Relaxed structures: Ba4PI5

Films of Ba4PI5 were cut with (010) or (100) faces. Each has the bulk's composition, and bare surfaces. Indices refer to the conventional cell of the ordered crystal (C2/m). The in-plane lattice was held at the bulk's, and all atoms relaxed.

Ba4PI5 (C2/m), relaxed in PBEsol:
{"group": "C2/m", "cell": {"a": 21.111, "b": 4.843, "c": 9.416, "beta": 107.11}, "sites": [["Ba", "4i", 0.0016, 0.5, 0.2302], ["Ba", "4i", 0.158, 0, 0.1063], ["I", "2c", 0, 0, 0.5], ["I", "4i", 0.1692, 0.5, 0.8526], ["I", "4i", 0.17, 0.5, 0.3616], ["P", "2a", 0, 0, 0]]}

The (010) surface of Ba4PI5 (C2/m), 9.7 Å film, relaxed in HSE06:
40
Lattice="21.0087 -0.246 0 -1.6331 9.4986 0 0 0 20.2647" pbc="T T F"
I 3.641 2.088 5.985
I 15.734 7.164 5.985
I 18.125 2.489 6.208
I 1.251 6.764 6.208
I 10.504 -0.123 6.448
Ba 6.802 3.952 6.418
Ba 12.573 5.3 6.418
P 9.688 4.626 6.688
Ba 0.363 2.556 6.991
Ba 19.012 6.696 6.991
I 13.626 2.909 8.624
I 5.75 6.343 8.624
Ba 17.756 -0.098 8.651
P 0 0 8.701
Ba 10.127 2.414 8.676
Ba 9.248 6.838 8.676
Ba 1.619 9.351 8.651
I 6.697 1.983 9.273
I -0.817 4.749 9.264
I 12.679 7.27 9.273
I 10.504 -0.123 11.001
I 2.991 2.643 10.992
I 16.385 6.609 10.992
I 17.07 1.471 11.64
Ba 20.569 1.966 11.588
Ba 12.94 4.478 11.614
P 9.688 4.626 11.564
Ba 6.435 4.774 11.614
Ba -1.194 7.287 11.588
I 2.305 7.782 11.64
Ba 9.325 2.07 13.274
Ba 10.051 7.182 13.274
P 0 0 13.576
Ba 2.886 0.674 13.847
I -0.817 4.749 13.817
Ba 16.49 8.579 13.847
I 12.572 1.891 14.057
I 6.804 7.361 14.057
I 6.046 2.538 14.279
I 13.329 6.714 14.279

The (010) surface of Ba4PI5 (C2/m), 9.7 Å film, relaxed in PBEsol:
40
Lattice="20.4305 0.0015 0 -1.4787 9.2995 0 0 0 20.2647" pbc="T T F"
I 3.636 1.976 6.044
I 15.316 7.325 6.044
I 17.621 2.805 6.318
I 1.331 6.496 6.318
I 10.215 0.001 6.486
Ba 6.61 3.96 6.46
Ba 12.342 5.341 6.46
P 9.476 4.651 6.701
Ba 0.422 2.538 7.044
Ba 18.53 6.763 7.044
I 13.389 2.929 8.594
I 5.562 6.372 8.594
P 0 0 8.742
Ba 17.202 0.194 8.695
Ba 9.915 2.493 8.698
Ba 9.037 6.808 8.698
Ba 1.75 9.107 8.695
I 6.538 2.073 9.319
I -0.739 4.65 9.314
I 12.414 7.228 9.319
I 2.938 2.578 10.946
I 16.014 6.723 10.946
I 10.215 0.001 10.95
P 9.476 4.651 11.522
Ba 19.991 2.159 11.567
Ba 12.705 4.458 11.57
Ba 6.247 4.843 11.57
Ba -1.039 7.142 11.567
I 16.517 1.723 11.671
I 2.435 7.578 11.671
Ba 9.054 2.112 13.221
Ba 9.898 7.189 13.221
P 0 0 13.564
Ba 2.866 0.691 13.805
I -0.739 4.65 13.779
Ba 16.086 8.61 13.805
I 12.286 1.847 13.947
I 6.666 7.454 13.947
I 5.84 2.674 14.221
I 13.112 6.627 14.221

The (010) surface of Ba4PI5 (C2/m), 9.7 Å film, relaxed in r2SCAN:
40
Lattice="20.8807 -0.1264 0 -1.5695 9.4656 0 0 0 20.2647" pbc="T T F"
I 3.668 2.035 5.969
I 15.643 7.304 5.969
I 18.002 2.728 6.242
I 1.309 6.611 6.242
I 10.44 -0.063 6.415
Ba 6.761 3.975 6.394
Ba 12.551 5.364 6.394
P 9.656 4.67 6.652
Ba 0.405 2.588 7.002
Ba 18.906 6.752 7.002
I 13.628 2.934 8.591
I 5.683 6.405 8.591
P 0 0 8.707
Ba 17.604 0.053 8.66
Ba 10.104 2.474 8.663
Ba 9.207 6.865 8.663
Ba 1.708 9.286 8.66
I 6.673 2.007 9.29
I -0.785 4.733 9.316
I 12.638 7.332 9.29
I 10.44 -0.063 10.949
I 2.983 2.663 10.975
I 16.329 6.677 10.975
Ba 20.432 2.069 11.601
Ba 12.933 4.49 11.605
P 9.656 4.67 11.557
Ba 6.378 4.849 11.605
Ba -1.121 7.27 11.601
I 16.908 1.609 11.674
I 2.403 7.73 11.674
Ba 9.25 2.082 13.263
Ba 10.061 7.257 13.263
P 0 0 13.612
I -0.785 4.733 13.85
Ba 2.895 0.695 13.871
Ba 16.416 8.645 13.871
I 12.534 1.815 14.023
I 6.777 7.524 14.023
I 5.987 2.634 14.295
I 13.324 6.705 14.295

The (100) surface of Ba4PI5 (C2/m), 10.1 Å film, relaxed in HSE06:
10
Lattice="4.9263 0 0 0 9.6368 0 0 0 19.8579" pbc="T T F"
I 0 0.814 6.441
I 0 5.508 6.423
Ba 2.463 3.162 6.795
Ba 0 0.965 9.938
P 2.463 3.175 9.929
Ba 0 5.385 9.92
I 2.463 7.994 9.929
Ba 2.463 3.188 13.063
I 0 0.843 13.435
I 0 5.536 13.417

The (100) surface of Ba4PI5 (C2/m), 10.1 Å film, relaxed in PBEsol:
10
Lattice="4.8433 0 0 0 9.4164 0 0 0 19.8579" pbc="T T F"
I 0 0.749 6.497
I 0 5.423 6.475
Ba 2.422 3.087 6.824
Ba 0 0.926 9.94
P 2.422 3.103 9.929
Ba 0 5.279 9.918
I 2.422 7.811 9.929
Ba 2.422 3.119 13.034
I 0 0.782 13.383
I 0 5.457 13.36

The (100) surface of Ba4PI5 (C2/m), 10.1 Å film, relaxed in r2SCAN:
10
Lattice="4.9255 0 0 0 9.5946 0 0 0 19.8579" pbc="T T F"
I 0 0.778 6.44
I 0 5.514 6.42
Ba 2.463 3.147 6.782
Ba 0 0.951 9.939
P 2.463 3.161 9.929
Ba 0 5.371 9.919
I 2.463 7.959 9.929
Ba 2.463 3.176 13.076
I 0 0.809 13.438
I 0 5.545 13.418
